Orthorhombic Eu2AgGe3 from first principles

The starting structure is that of Eu2AgSi3 (Fddd), with Si replaced by Ge.

Method
VASP relaxed the atoms and the lattice in PBE+U, with PBE PAW potentials (Ge_d, Ag, Eu), a 520 eV cutoff, Gaussian smearing of 0.1 eV, U = 6 eV on Eu f and 4×4×4 k-points along the computed cell's own vectors. The spins are collinear and spin–orbit coupling is left out, so no moment has an orbital part. An atom's moment is the part within a sphere round it, so the atoms' moments needn't add up to the cell's. In a test, a search of spin orders like the one below ended with antiparallel spins for three in four known antiferromagnets, and with parallel ones for seven in eight ferromagnets.

Computing times, on virtual CPUs of a shared Intel Xeon server
Method | k-points | Work | Runs | Total CPU time
PBE+U (VASP) | 4×4×4 | 1 cell of 24 atoms, relaxed | 5 | 79 h
A total includes any relaxation, mostly from another method's geometry, and further runs for band edges, spin states, other properties or references, whose cells and meshes can differ.

The PBE+U formation energy is against the pure elements, each relaxed by the same method, and has no fitted corrections. In a test on known compounds, such values lay typically 0.05 eV per atom from measured enthalpies, and over 0.18 in one case of ten. It doesn't show whether the crystal is stable against other compounds.

Structure
The crystal is orthorhombic, Fddd (No. 70, origin choice 1), with a = 8.764 Å, b = 15.207 Å, c = 18.125 Å. These and the sites are of the conventional cell, and the computed one has 24 atoms.

Element | Site | Position | Spin moment in PBE+U (μB)
Ge | 16f | 0, 0.3356, 0 | −0.01
Ge | 32h | 0.2547, 0.0823, 0.0047 | −0.02
Ag | 16f | 0, 0.1671, 0 | 0.00
Eu | 16g | 0, 0, 0.3764 | 6.73
Eu | 16g | 0, 0, 0.1236 | 6.75

Results
Net spin moment of the 24-atom cell: PBE+U gives 56.97 μB
Formation energy: PBE+U gives −0.529 eV/atom
Volume: PBE+U gives 25.16 Å³ per atom

In PBE+U the state given has parallel spins, and no gap or one of under 0.1 eV. Its spins started with sizes of 7 μB on Eu. The crystal was first relaxed from a start with parallel spins, and two other patterns of signs were then tried at that geometry. The first state is the one given. The nearest other had antiparallel spins that cancel, and lay within 1 meV per atom of Eu of it, above or below. So small a difference leaves the true order open. The relaxation kept the symmetry of the atoms and their starting spins. Any distortions of under 0.02 Å were then averaged out.

Experiment
The measured lattice constant a is 8.7069 Å (Sarkar and Peter, 2013), while PBE+U gives 8.764 Å. The measured lattice constant b is 15.011 Å (Sarkar and Peter, 2013), while PBE+U gives 15.207 Å. The measured lattice constant c is 17.761 Å (Sarkar and Peter, 2013), while PBE+U gives 18.125 Å.